Ti2Fe2RhPtAl2 (P-4m2)

The starting structure is a calculated one from the Open Quantum Materials Database.

PBEsol: plane-wave DFT (our DFT code), gave the structure
HSE06: hybrid DFT (our DFT code), at the PBEsol geometry
PET-OMat-S: machine-learned potential, relaxed for itself
v2-sregTM: meta-GGA DFT (VASP), at the PBEsol geometry

Computing times, on virtual CPUs of a shared AMD EPYC server
Method | k-points | One run
PBEsol (our DFT code) | 9×9×6 | 2.5 min on 1 CPU
v2-sregTM (VASP) | 9×9×6 | not given
r2SCAN (GPAW) | 9×9×6 | not given
HSE06 (our DFT code) | 7×7×5 | 1.9 min on 8 CPUs
PET-OMat-S | n/a | under 1 s on 1 CPU
PBEsol+DMFT (w2dynamics) | 10×10×8 | not given
One run is the wall time to compute the 8-atom cell from scratch, at fixed geometry with those k-points, plus any analysis of its bands, orbitals and charges, which differs between methods. DMFT's k-points and times are for primitive cells, which can have fewer atoms, and one run covers its bands and all the iterations of its loop.

HSE06 tends to make a metal's bands too wide and its moments too large, so a GGA is often nearer to measurement. v2-sregTM is a simplified and regularised form of Tao and Mo's meta-GGA. The density of states is a broadened average over interpolated bands, and can be 20% or more from the value at the Fermi level itself. The spins were started parallel, and another order may lie lower.

Property | Method and value
Formation energy (eV/atom) | PET-OMat-S gives −0.756
Spin moment per atom (μB) | HSE06 gives 0.12, v2-sregTM gives 0.12
Volume per atom (Å³) | PET-OMat-S gives 13.52
Bulk modulus (GPa) | PET-OMat-S gives 189
Density of states at E_F (states/eV per atom) | HSE06 gives 0.17, v2-sregTM gives 0.37

Dynamical mean-field theory (PBEsol+DMFT in w2dynamics; U = 6.6 eV and J = 0.82 eV on Fe d; U = 4.5 eV and J = 0.67 eV on Rh d; U = 3.7 eV and J = 0.57 eV on Ti d) describes the paramagnet at 600 K. Such results depend on U and J. The paramagnet is a Fermi liquid. It has a mass enhancement of 1.7 and no large unscreened d moment.

At 0 K, PET-OMat-S finds no imaginary vibration in a supercell of 64 atoms.

Tetragonal, P-4m2 (No. 115), with a = 4.206 Å, c = 5.945 Å
Al 2g (1/2, 0, 0.248)
Ti 2g (0, 1/2, 0.245)
Fe 1a (0, 0, 0), 1c (1/2, 1/2, 1/2)
Rh 1b (1/2, 1/2, 0)
Pt 1d (0, 0, 1/2)